Relaxed structures: SiGe

A uniaxial stress strained SiGe along [001]. Positive strain is tensile. The atoms and the rest of the lattice relaxed, so that the only stress is the imposed one.

SiGe (F-43m), relaxed in OFR2 (VASP):
{"group": "F-43m", "cell": {"a": 5.523}, "sites": [["Ge", "4d", 0.25, 0.25, 0.75], ["Si", "4b", 0, 0, 0.5]]}

SiGe (F-43m), relaxed in rSCAN (GPAW):
{"group": "F-43m", "cell": {"a": 5.553}, "sites": [["Ge", "4d", 0.25, 0.25, 0.75], ["Si", "4b", 0, 0, 0.5]]}

SiGe (F-43m), -1% uniaxial strain along [001], relaxed in HSE06 (VASP):
{"group": "I-4m2", "cell": {"a": 3.933, "c": 5.492}, "sites": [["Ge", "2b", 0, 0, 0.5], ["Si", "2c", 0, 0.5, 0.25]]}

SiGe (F-43m), -1% uniaxial strain along [001], relaxed in PBEsol (VASP):
{"group": "I-4m2", "cell": {"a": 3.927, "c": 5.483}, "sites": [["Ge", "2b", 0, 0, 0.5], ["Si", "2c", 0, 0.5, 0.25]]}

SiGe (F-43m), -1% uniaxial strain along [001], relaxed in r2SCAN (VASP):
{"group": "I-4m2", "cell": {"a": 3.93, "c": 5.488}, "sites": [["Ge", "2d", 0, 0.5, 0.75], ["Si", "2b", 0, 0, 0.5]]}

SiGe (F-43m), -1% uniaxial strain along [001], relaxed in LDA (GPAW):
{"group": "I-4m2", "cell": {"a": 3.909, "c": 5.457}, "sites": [["Ge", "2b", 0, 0, 0.5], ["Si", "2d", 0, 0.5, 0.75]]}

SiGe (F-43m), -1% uniaxial strain along [001], relaxed in OFR2 (VASP):
{"group": "I-4m2", "cell": {"a": 3.916, "c": 5.467}, "sites": [["Ge", "2d", 0, 0.5, 0.75], ["Si", "2b", 0, 0, 0.5]]}

SiGe (F-43m), -1% uniaxial strain along [001], relaxed in rSCAN (GPAW):
{"group": "I-4m2", "cell": {"a": 3.937, "c": 5.497}, "sites": [["Ge", "2b", 0, 0, 0.5], ["Si", "2c", 0, 0.5, 0.25]]}

SiGe (F-43m), +1% uniaxial strain along [001], relaxed in HSE06 (VASP):
{"group": "I-4m2", "cell": {"a": 3.913, "c": 5.603}, "sites": [["Ge", "2d", 0, 0.5, 0.75], ["Si", "2b", 0, 0, 0.5]]}

SiGe (F-43m), +1% uniaxial strain along [001], relaxed in PBEsol (VASP):
{"group": "I-4m2", "cell": {"a": 3.906, "c": 5.594}, "sites": [["Ge", "2d", 0, 0.5, 0.75], ["Si", "2b", 0, 0, 0.5]]}

SiGe (F-43m), +1% uniaxial strain along [001], relaxed in r2SCAN (VASP):
{"group": "I-4m2", "cell": {"a": 3.91, "c": 5.599}, "sites": [["Ge", "2b", 0, 0, 0.5], ["Si", "2c", 0, 0.5, 0.25]]}

SiGe (F-43m), +1% uniaxial strain along [001], relaxed in LDA (GPAW):
{"group": "I-4m2", "cell": {"a": 3.887, "c": 5.567}, "sites": [["Ge", "2d", 0, 0.5, 0.75], ["Si", "2b", 0, 0, 0.5]]}

SiGe (F-43m), +1% uniaxial strain along [001], relaxed in OFR2 (VASP):
{"group": "I-4m2", "cell": {"a": 3.895, "c": 5.578}, "sites": [["Ge", "2d", 0, 0.5, 0.75], ["Si", "2b", 0, 0, 0.5]]}

SiGe (F-43m), +1% uniaxial strain along [001], relaxed in rSCAN (GPAW):
{"group": "I-4m2", "cell": {"a": 3.916, "c": 5.608}, "sites": [["Ge", "2d", 0, 0.5, 0.75], ["Si", "2b", 0, 0, 0.5]]}

SiGe (F-43m), +2% uniaxial strain along [001], relaxed in HSE06 (VASP):
{"group": "I-4m2", "cell": {"a": 3.903, "c": 5.659}, "sites": [["Ge", "2d", 0, 0.5, 0.75], ["Si", "2b", 0, 0, 0.5]]}

SiGe (F-43m), +2% uniaxial strain along [001], relaxed in PBEsol (VASP):
{"group": "I-4m2", "cell": {"a": 3.896, "c": 5.649}, "sites": [["Ge", "2b", 0, 0, 0.5], ["Si", "2c", 0, 0.5, 0.25]]}

SiGe (F-43m), +2% uniaxial strain along [001], relaxed in r2SCAN (VASP):
{"group": "I-4m2", "cell": {"a": 3.901, "c": 5.654}, "sites": [["Ge", "2b", 0, 0, 0.5], ["Si", "2c", 0, 0.5, 0.25]]}

SiGe (F-43m), +2% uniaxial strain along [001], relaxed in LDA (GPAW):
{"group": "I-4m2", "cell": {"a": 3.877, "c": 5.623}, "sites": [["Ge", "2d", 0, 0.5, 0.75], ["Si", "2b", 0, 0, 0.5]]}

SiGe (F-43m), +2% uniaxial strain along [001], relaxed in OFR2 (VASP):
{"group": "I-4m2", "cell": {"a": 3.885, "c": 5.633}, "sites": [["Ge", "2b", 0, 0, 0.5], ["Si", "2c", 0, 0.5, 0.25]]}

SiGe (F-43m), +2% uniaxial strain along [001], relaxed in rSCAN (GPAW):
{"group": "I-4m2", "cell": {"a": 3.907, "c": 5.664}, "sites": [["Ge", "2d", 0, 0.5, 0.75], ["Si", "2b", 0, 0, 0.5]]}

SiGe (F-43m), +2% uniaxial strain along [001], other dimensions held, relaxed in HSE06 (VASP):
{"group": "I-4m2", "cell": {"a": 3.923, "c": 5.659}, "sites": [["Ge", "2d", 0, 0.5, 0.75], ["Si", "2b", 0, 0, 0.5]]}

SiGe (F-43m), +2% uniaxial strain along [001], other dimensions held, relaxed in PBEsol (VASP):
{"group": "I-4m2", "cell": {"a": 3.916, "c": 5.649}, "sites": [["Ge", "2d", 0, 0.5, 0.75], ["Si", "2b", 0, 0, 0.5]]}

SiGe (F-43m), +2% uniaxial strain along [001], other dimensions held, relaxed in r2SCAN (VASP):
{"group": "I-4m2", "cell": {"a": 3.92, "c": 5.654}, "sites": [["Ge", "2d", 0, 0.5, 0.75], ["Si", "2b", 0, 0, 0.5]]}

SiGe (F-43m), +2% uniaxial strain along [001], other dimensions held, relaxed in LDA (GPAW):
{"group": "I-4m2", "cell": {"a": 3.898, "c": 5.623}, "sites": [["Ge", "2d", 0, 0.5, 0.75], ["Si", "2b", 0, 0, 0.5]]}

SiGe (F-43m), +2% uniaxial strain along [001], other dimensions held, relaxed in OFR2 (VASP):
{"group": "I-4m2", "cell": {"a": 3.905, "c": 5.633}, "sites": [["Ge", "2d", 0, 0.5, 0.75], ["Si", "2b", 0, 0, 0.5]]}

SiGe (F-43m), +2% uniaxial strain along [001], other dimensions held, relaxed in rSCAN (GPAW):
{"group": "I-4m2", "cell": {"a": 3.927, "c": 5.664}, "sites": [["Ge", "2b", 0, 0, 0.5], ["Si", "2c", 0, 0.5, 0.25]]}
